Relaxed structures: In3NPAs

The amount of O in In3NPAs was varied, by putting it in place of one N atom in cells of 54 and 24 atoms. In each cell the atoms and the lattice relaxed.

O substituting for N in In3NPAs (P3m1), 11.1% O, relaxed in r2SCAN (VASP):
54
Lattice="12.0633 0 0 6.0317 -10.6005 -0.0094 -6.0317 3.5247 -9.8493" pbc="T T T"
As 8.045 -4.741 -8.955
As -0.023 -4.684 -8.92
As 4.049 -4.684 -8.92
As -2.032 -1.246 -8.913
As 2.013 -1.2 -8.865
As 6.058 -1.246 -8.913
As 0.007 2.295 -8.876
As 4.018 2.295 -8.876
As -4.019 2.392 -8.823
In 8.045 1.471 -6.397
In 6.098 -8.203 -6.271
In 9.991 -8.203 -6.271
In 8.045 -4.698 -6.304
In 4.074 -4.491 -6.289
In 12.015 -4.491 -6.289
In 6.004 -1.326 -6.267
In 10.085 -1.326 -6.267
In 2.013 -1.121 -6.236
N 6.029 -5.833 -5.769
N 10.06 -5.833 -5.769
N 8.045 -2.435 -5.734
N -0.009 -2.302 -5.684
N 4.035 -2.302 -5.684
N -2.017 0.911 -5.726
N 6.043 0.911 -5.726
N 2.013 1.209 -5.689
O 2.013 -5.144 -5.636
In 6.036 -5.866 -3.602
In 10.053 -5.866 -3.602
In 2.013 -5.761 -3.596
In 8.045 -2.402 -3.561
In -2.022 1.108 -3.562
In 6.048 1.108 -3.562
In -0.002 -2.311 -3.506
In 4.027 -2.311 -3.506
In 2.013 1.217 -3.515
P 3.994 -7.087 -2.777
P 12.095 -7.087 -2.777
P 8.045 -7.033 -2.632
P 6.02 -3.55 -2.607
P 10.069 -3.55 -2.607
P 2.013 -3.478 -2.564
P 8.045 -0.067 -2.599
P 0.013 0.024 -2.562
P 4.013 0.024 -2.562
In 3.991 -7.07 -0.216
In 12.099 -7.07 -0.216
In 8.045 -7.049 -0.1
In 6.02 -3.572 -0.073
In 10.069 -3.572 -0.073
In 8.045 -0.025 -0.073
In 10.091 -10.58 -0.031
In 18.061 -10.58 -0.031
In 2.013 -3.484 -0.05

O substituting for N in In3NPAs (P3m1), 11.1% O, relaxed in PBEsol (VASP):
54
Lattice="11.9719 0 0 5.9859 -10.5611 -0.0006 -5.9859 3.5198 -9.8414" pbc="T T T"
As -0.032 -4.65 -8.9
As 4.028 -4.65 -8.9
As 7.984 -4.716 -8.933
As -2.025 -1.231 -8.894
As 6.02 -1.231 -8.894
As 0.015 2.283 -8.858
As 3.981 2.283 -8.858
As 1.998 -1.197 -8.846
As -3.988 2.421 -8.807
In 7.984 1.476 -6.392
In 7.984 -4.687 -6.281
In 4.055 -4.473 -6.265
In 11.912 -4.473 -6.265
In 5.962 -1.315 -6.25
In 10.005 -1.315 -6.25
In 6.028 -8.195 -6.239
In 9.939 -8.195 -6.239
In 1.998 -1.114 -6.215
N 5.978 -5.81 -5.765
N 9.989 -5.81 -5.765
N 7.984 -2.42 -5.73
N -0.007 -2.286 -5.676
N 4.002 -2.286 -5.676
N -1.984 0.925 -5.727
N 5.979 0.925 -5.727
N 1.998 1.192 -5.685
O 1.998 -5.126 -5.63
In 5.991 -5.844 -3.604
In 9.976 -5.844 -3.604
In 1.998 -5.732 -3.591
In 7.984 -2.394 -3.562
In -2.006 1.107 -3.564
In 6.001 1.107 -3.564
In -0.002 -2.297 -3.504
In 3.998 -2.297 -3.504
In 1.998 1.213 -3.518
P 3.963 -7.061 -2.768
P 12.004 -7.061 -2.768
P 7.984 -7.009 -2.625
P 1.998 -3.461 -2.552
P 5.974 -3.541 -2.602
P 9.993 -3.541 -2.602
P 7.984 -0.07 -2.6
P 0.013 0.025 -2.554
P 3.982 0.025 -2.554
In 3.953 -7.032 -0.225
In 12.014 -7.032 -0.225
In 7.984 -7.026 -0.107
In 5.975 -3.562 -0.082
In 9.992 -3.562 -0.082
In 7.984 -0.021 -0.084
In 10.033 -10.531 -0.029
In 17.906 -10.531 -0.029
In 1.998 -3.438 -0.047

O substituting for N in In3NPAs (P3m1), 25% O, relaxed in r2SCAN (VASP):
24
Lattice="8.2249 -0.097 0.0293 -4.1965 7.0745 -0.0293 0.0358 -0.0206 9.836" pbc="T T T"
As -0.063 2.359 0.921
As 4.015 2.302 0.993
As 1.974 5.834 0.972
As -2.171 5.93 0.964
In -0.626 2.684 3.449
In 4.148 2.281 3.633
In -2.086 5.825 3.603
In 2.032 5.801 3.627
N 4.099 4.608 4.136
N -0.157 4.715 4.136
N 6.074 1.165 4.165
O 2.549 0.851 4.284
In 6.184 1.109 6.341
In -0.054 4.648 6.311
In 4.077 4.621 6.299
In 2.173 1.068 6.372
P 0.03 0.011 7.178
P 2.017 3.452 7.178
P 6.106 3.449 7.283
P -0.001 6.975 7.276
In 2.045 3.483 9.739
In 4.045 6.949 9.739
In 6.115 3.444 9.814
In -0.035 6.994 9.806

O substituting for N in In3NPAs (P3m1), 25% O, relaxed in PBEsol (VASP):
24
Lattice="8.1902 -0.1002 0.0275 -4.1818 7.0428 -0.0275 0.0336 -0.0194 9.8055" pbc="T T T"
As -0.059 2.345 0.915
As 3.995 2.288 0.993
As 1.964 5.805 0.981
As -2.165 5.906 0.965
In -0.626 2.672 3.435
In 4.132 2.272 3.626
In -2.082 5.795 3.599
In 2.015 5.776 3.63
N 6.048 1.147 4.148
N 4.075 4.586 4.119
N -0.15 4.698 4.121
O 2.525 0.853 4.263
In 6.158 1.105 6.318
In -0.059 4.624 6.291
In 4.055 4.598 6.278
In 2.165 1.061 6.351
P 0.027 0.013 7.155
P 2.004 3.437 7.155
P 6.073 3.433 7.263
P -0.002 6.94 7.255
In 2.036 3.472 9.7
In 4.021 6.91 9.7
In 6.087 3.425 9.786
In -0.035 6.96 9.773
